Relaxed structures: Co2Pt2Ni3

In Co2Pt2Ni3, a fraction x of the Co atoms was replaced by Fe. Every composition used one cell of 14 atoms with 4 of these sites, and the atoms and the lattice relaxed.

Co2Pt2Ni3 (C2/m), spin-polarized, relaxed in PBEsol:
{"group": "C2/m", "cell": {"a": 4.508, "b": 2.607, "c": 14.477, "beta": 96.0}, "sites": [["Co", "4i", 0.2117, 0.5, 0.1345], ["Ni", "2a", 0, 0, 0], ["Ni", "4i", 0.1447, 0, 0.434], ["Pt", "4i", 0.0721, 0.5, 0.7164]]}

Fe3CoPt4Ni6 (Pm), spin-polarized, relaxed in PBEsol:
{"group": "Pm", "cell": {"a": 4.525, "b": 2.622, "c": 14.555, "beta": 96.05}, "sites": [["Co", "1b", 0.7868, 0.5, 0.8634], ["Fe", "1a", 0.2876, 0, 0.8651], ["Fe", "1a", 0.7123, 0, 0.1354], ["Fe", "1b", 0.2113, 0.5, 0.1348], ["Ni", "1a", 0.1455, 0, 0.4352], ["Ni", "1a", 0.8554, 0, 0.5655], ["Ni", "1a", 0.995, 0, 0.9987], ["Ni", "1b", 0.3558, 0.5, 0.5662], ["Ni", "1b", 0.5036, 0.5, 0.9997], ["Ni", "1b", 0.6452, 0.5, 0.435], ["Pt", "1a", 0.4287, 0, 0.2849], ["Pt", "1a", 0.5723, 0, 0.7157], ["Pt", "1b", 0.0718, 0.5, 0.7154], ["Pt", "1b", 0.9288, 0.5, 0.2849]]}

Fe2Pt2Ni3 (C2/m), spin-polarized, relaxed in PBEsol:
{"group": "C2/m", "cell": {"a": 4.536, "b": 2.623, "c": 14.58, "beta": 96.0}, "sites": [["Fe", "4i", 0.2122, 0.5, 0.1358], ["Ni", "2a", 0, 0, 0], ["Ni", "4i", 0.1449, 0, 0.4349], ["Pt", "4i", 0.0712, 0.5, 0.715]]}
